Mg2Y6GaSi3 (I4mm)

Mg2Y6GaSi3 was derived from MgY3Ga2 (P4/mmm) by replacing 75% of the Ga by Si in an ordered pattern.

How was it computed?
Structure relaxed by r2SCAN in our DFT code. Relaxed separately: PBEsol (our DFT code).

Computing times, on virtual CPUs of a shared AMD EPYC server
Method | k-points | One run
r2SCAN (our DFT code) | 6×6×6 | 82 s on 1 CPU
PBEsol (our DFT code) | 6×6×6 | 49 s on 1 CPU
r2SCAN+D3(BJ)-ATM (our DFT code) | 6×6×6 | 59 s on 1 CPU
One run is the wall time to compute the 12-atom cell from scratch, at fixed geometry with those k-points, plus any analysis of its bands, orbitals and charges, which differs between methods.

A machine-learned potential finds that this structure, once disturbed, distorts and gains at least 29 meV per atom. The density of states is a broadened average over interpolated bands, and can be 20% or more from the value at the Fermi level itself.

Where are the atoms?
data_Mg2Y6GaSi3
_symmetry_space_group_name_H-M 'I4mm'
_symmetry_Int_Tables_number 107
_cell_length_a 5.234
_cell_length_b 5.234
_cell_length_c 20.762
_cell_angle_alpha 90
_cell_angle_beta 90
_cell_angle_gamma 90
loop_
_atom_site_label
_atom_site_fract_x
_atom_site_fract_y
_atom_site_fract_z
Mg1 0 0 0.2487
Mg2 0 0 0.748
Si1 0 0 0.0794
Si2 0 0 0.5893
Si3 0 0 0.417
Ga1 0 0 0.9171
Y1 0 0.5 0.0033
Y2 0 0.5 0.1562
Y3 0 0.5 0.3407

What does the calculation predict?
Property | Method and value
Formation energy (eV/atom) | r2SCAN gives −0.422, PBEsol gives −0.426
Volume per atom (Å³) | r2SCAN gives 23.70, PBEsol gives 22.79
Density of states within 0.4 eV of E_F (states/eV per atom) | r2SCAN gives 0.72, PBEsol gives 0.79

It has no band gap in r2SCAN, and the states at the Fermi level are mainly Y d and Si p. MS-B86bl in the program VASP has no result, as its relaxation didn't settle in 14 steps. The machine-learned potential PET-OMAD-S has no result, as it relaxes the crystal to another structure.

What is known of its stability?
At 0 K, r2SCAN finds no imaginary vibration at the zone centre, though PBEsol finds it unstable against strain.